Crystal record: Be2Hg2ZnS5 (I-4m2)

This crystal was modelled from Cd2Hg2ZnS5 (I-4m2; itself made from CdS by substitution) by replacing Cd by Be.

How was it computed?
We optimised the atoms and lattice with plane-wave r2SCAN in our DFT code, keeping the symmetry. We then ran the hybrid HSE06 (VASP) on the result. For comparison we relaxed it with PBEsol (our DFT code).

Computing times, on virtual CPUs of a shared Intel Xeon server
Method | k-points | One run
r2SCAN (our DFT code) | 7×7×7 | 4.9 min on 1 CPU
PBEsol (our DFT code) | 7×7×7 | 2.3 min on 1 CPU
SCAN+rVV10 (VASP) | 7×7×7 | not given
PBE0 (VASP) | 4×4×4 | not given
HSE06 (VASP) | 4×4×4 | not given
One run is the wall time to compute the 10-atom cell from scratch, at fixed geometry with those k-points, plus any analysis of its bands, orbitals and charges, which differs between methods.

Spin-orbit coupling is left out of the properties listed below, though the crystal holds Hg. The formation energy's elemental references include the S8 molecule.

Where are the atoms?
data_Be2Hg2ZnS5
_symmetry_space_group_name_H-M 'I-4m2'
_symmetry_Int_Tables_number 119
_cell_length_a 3.729
_cell_length_b 3.729
_cell_length_c 28.155
_cell_angle_alpha 90
_cell_angle_beta 90
_cell_angle_gamma 90
loop_
_atom_site_label
_atom_site_fract_x
_atom_site_fract_y
_atom_site_fract_z
S1 0 0.5 0.25
S2 0.5 0 0.1709
S3 0 0.5 0.0485
Zn1 0 0 0.5
Be1 0 0 0.2904
Hg1 0 0 0.1097

What does the calculation predict?
Property | Method and value
Band gap (eV) | r2SCAN gives 1.42, HSE06 gives 2.08, PBEsol gives 1.01
Formation energy (eV/atom) | r2SCAN gives −0.712, PBEsol gives −0.620
Volume per atom (Å³) | r2SCAN gives 19.58, PBEsol gives 19.15
Harmonic-mean electron mass (m_e) | r2SCAN gives 0.183
Harmonic-mean hole mass (m_e) | r2SCAN gives 0.38

In r2SCAN the gap is direct; the valence edge is mainly S p; the conduction edge is mainly Hg s and S s. PBE0 typically makes a semiconductor's gap 0.5 eV too wide. The hybrid PBE0 in the program VASP disagrees on the band gap, giving 2.75 eV.

What is known of its stability?
At 0 K, r2SCAN finds no imaginary vibration at the zone centre.